Monoclinic BaCo4As6 from first principles

The starting structure is that of BaPt4As6 (C2/c), with Pt replaced by Co.

Method
VASP relaxed the atoms and the lattice in PBE, with PBE PAW potentials (Co, As, Ba_sv_GW), a 520 eV cutoff, Gaussian smearing of 0.1 eV and 5×5×3 k-points along the computed cell's own vectors. The spins are collinear and spin–orbit coupling is left out, so no moment has an orbital part. An atom's moment is the part within a sphere round it, so the atoms' moments needn't add up to the cell's.

Computing times, on virtual CPUs of a shared server
Method | k-points | Work | Runs | Total CPU time
PBE (VASP) | 5×5×3 | 1 cell of 22 atoms, relaxed | 4 | 11 h
A total includes any relaxation, mostly from another method's geometry, and further runs for band edges, spin states, other properties or references, whose cells and meshes can differ.

The PBE formation energy is against the pure elements, each relaxed by the same method, and has no fitted corrections. In a test on known compounds, such values lay typically 0.05 eV per atom from measured enthalpies, and over 0.18 in one case of ten. It doesn't show whether the crystal is stable against other compounds.

Results
Net spin moment of the 22-atom cell: PBE gives 0.00 μB
Formation energy: PBE gives −0.237 eV/atom
Volume: PBE gives 17.48 Å³ per atom

In PBE the state given has no atom with a moment of 0.1 μB or more, and no gap or one of under 0.1 eV. Its spins started with sizes of 2.5 μB on Co. The crystal was first relaxed from a start with parallel spins, and two other patterns of signs were then tried at that geometry. Both ended with much the same moments as the first. An order that wasn't tried may lie lower. The relaxation kept the symmetry of the atoms and their starting spins. Any distortions of under 0.02 Å were then averaged out.

Structure
The crystal is monoclinic, C2/c (No. 15), with a = 8.523 Å, b = 8.130 Å, c = 11.202 Å, β = 97.8°. These and the sites are of the conventional cell, and the computed one has 22 atoms.

Element | Site | Position | Spin moment in PBE (μB)
Co | 8f | 0.1453, 0.3309, 0.2194 | 0.00
Co | 4b | 0, 1/2, 0 | 0.00
Co | 4a | 0, 0, 0 | 0.00
As | 8f | 0.1343, 0.0339, 0.1954 | 0.00
As | 8f | 0.2550, 0.3953, 0.0416 | 0.00
As | 8f | 0.0881, 0.2642, 0.4171 | 0.00
Ba | 4e | 0, 0.6822, 1/4 | 0.00